Relaxed structures: CdSnO2

Hydrostatic pressure was applied to CdSnO2. The atoms and the lattice relaxed at each pressure.

CdSnO2 (P4/nmm), unstable to distortion according to a learned potential, relaxed in rVV10:
{"group": "P4/nmm", "origin": 2, "cell": {"a": 4.092, "c": 8.14}, "sites": [["Cd", "2c", 0.25, 0.25, 0.4009], ["O", "4f", 0.25, 0.75, 0.2911], ["Sn", "2c", 0.25, 0.25, 0.8417]]}

CdSnO2 (P4/nmm), at 0.5 GPa, relaxed in rVV10:
{"group": "P4/nmm", "origin": 2, "cell": {"a": 4.084, "c": 8.053}, "sites": [["Cd", "2c", 0.25, 0.25, 0.4023], ["O", "4f", 0.25, 0.75, 0.2904], ["Sn", "2c", 0.25, 0.25, 0.8439]]}

CdSnO2 (P4/nmm), at 1 GPa, relaxed in rVV10:
{"group": "P4/nmm", "origin": 2, "cell": {"a": 4.077, "c": 7.976}, "sites": [["Cd", "2c", 0.25, 0.25, 0.4036], ["O", "4f", 0.25, 0.75, 0.2899], ["Sn", "2c", 0.25, 0.25, 0.8459]]}

CdSnO2 (P4/nmm), at 1.5 GPa, relaxed in rVV10:
{"group": "P4/nmm", "origin": 2, "cell": {"a": 4.07, "c": 7.908}, "sites": [["Cd", "2c", 0.25, 0.25, 0.4048], ["O", "4f", 0.25, 0.75, 0.2894], ["Sn", "2c", 0.25, 0.25, 0.8477]]}

CdSnO2 (P4/nmm), at 2 GPa, relaxed in rVV10:
{"group": "P4/nmm", "origin": 2, "cell": {"a": 4.063, "c": 7.847}, "sites": [["Cd", "2c", 0.25, 0.25, 0.4058], ["O", "4f", 0.25, 0.75, 0.289], ["Sn", "2c", 0.25, 0.25, 0.8493]]}
